Relaxed structures: Fe3P

The amount of S in Fe3P was varied, by putting it in place of one P atom in cells of 32 and 16 atoms. In each cell the atoms and the lattice relaxed.

S substituting for P in Fe3P (I-4), 12.5% S, spin-polarized, relaxed in PBE:
32
Lattice="-4.5205 4.5334 2.1789 4.5139 4.5268 2.1791 -0.0002 0.0103 -8.7374" pbc="T T T"
Fe -0.713 0.97 -7.721
Fe -1.242 4.26 -6.6
P 0.403 2.638 -6.529
Fe 2.526 2.991 -5.497
Fe -2.531 6.08 -5.503
Fe -1.543 2.008 -5.43
P -1.896 4.138 -4.402
P 1.888 4.941 -4.4
Fe 0.276 3.295 -4.328
Fe -0.278 5.78 -4.331
Fe 0.701 8.112 -3.359
Fe -0.715 0.971 -3.347
Fe 3.559 3.823 -3.209
Fe -3.567 5.255 -3.209
P 0.404 2.639 -2.164
Fe -1.243 4.258 -2.231
Fe 1.242 4.819 -2.225
P -0.411 6.433 -2.166
Fe -1.549 1.997 -1.07
Fe 2.529 2.987 -1.128
Fe -2.53 6.08 -1.129
Fe 1.529 7.083 -1.072
Fe 0.265 3.286 0.032
P -1.898 4.127 -0.034
S 1.893 4.93 -0.027
Fe -0.281 5.775 0.034
Fe 0.699 8.109 1.014
Fe 3.567 3.806 1.16
Fe -3.562 5.25 1.157
Fe 1.24 4.8 2.14
P -0.405 6.424 2.204
Fe 1.535 7.063 3.302

S substituting for P in Fe3P (I-4), 25% S, spin-polarized, relaxed in PBE:
16
Lattice="0.0009 -0.0111 4.3652 4.5028 4.5459 -2.1932 -4.5162 4.5482 2.1701" pbc="T T T"
Fe 2.523 2.99 -1.129
Fe 0.261 3.295 0.03
S 1.885 4.937 -0.03
Fe -0.72 0.969 1.013
Fe 0.69 8.137 0.999
Fe 3.56 3.813 1.158
Fe -1.242 4.264 2.131
Fe 1.242 4.816 2.142
P 0.402 2.633 2.199
P -0.408 6.442 2.192
Fe -2.528 6.088 3.228
Fe -1.555 2 3.289
Fe 1.526 7.097 3.281
P -1.898 4.139 4.324
Fe -0.274 5.78 4.393
Fe -3.562 5.262 5.517
